Relaxed structures: ScGe2SbSe5

Sheets with different numbers of (0001) layers were taken from layered ScGe2SbSe5, stacked as in the bulk. Indices refer to the conventional cell of the ordered crystal (P3m1). Each sheet stands free in vacuum, and its atoms and in-plane lattice relaxed.

ScGe2SbSe5 (P3m1), relaxed in rev-vdW-DF2 (Quantum ESPRESSO):
{"group": "P3m1", "cell": {"a": 3.954, "c": 15.952}, "sites": [["Ge", "1b", "1/3", "2/3", 0.8976], ["Ge", "1c", "2/3", "1/3", 0.1035], ["Sb", "1a", 0, 0, 0.6747], ["Sc", "1a", 0, 0, 0.3197], ["Se", "1a", 0, 0, 0.0073], ["Se", "1b", "1/3", "2/3", 0.2149], ["Se", "1b", "1/3", "2/3", 0.577], ["Se", "1c", "2/3", "1/3", 0.4031], ["Se", "1c", "2/3", "1/3", 0.8022]]}

A sheet of ScGe2SbSe5 (P3m1), 1 layer, relaxed in rev-vdW-DF2 (Quantum ESPRESSO):
9
Lattice="3.9576 0 0 -1.9788 3.4274 0 0 0 26.2286" pbc="T T F"
Se 0 2.285 6.57
Sc 0 0 7.841
Se 1.979 1.142 9.594
Ge 0 2.285 11.276
Se 0 0 12.883
Ge 1.979 1.142 14.548
Se 0 2.285 16.143
Sb 0 0 18.1
Se 1.979 1.142 19.677

A sheet of ScGe2SbSe5 (P3m1), 2 layers, relaxed in rev-vdW-DF2 (Quantum ESPRESSO):
18
Lattice="3.9578 0 0 -1.9789 3.4275 0 0 0 42.2051" pbc="T T F"
Se 0 2.285 6.5
Sc 0 0 7.771
Se 1.979 1.143 9.522
Ge 0 2.285 11.207
Se 0 0 12.812
Ge 1.979 1.143 14.481
Se 0 2.285 16.072
Sb 0 0 18.036
Se 1.979 1.143 19.615
Se 0 2.285 22.613
Sc 0 0 23.9
Se 1.979 1.143 25.635
Ge 0 2.285 27.328
Se 0 0 28.926
Ge 1.979 1.143 30.594
Se 0 2.285 32.183
Sb 0 0 34.141
Se 1.979 1.143 35.716
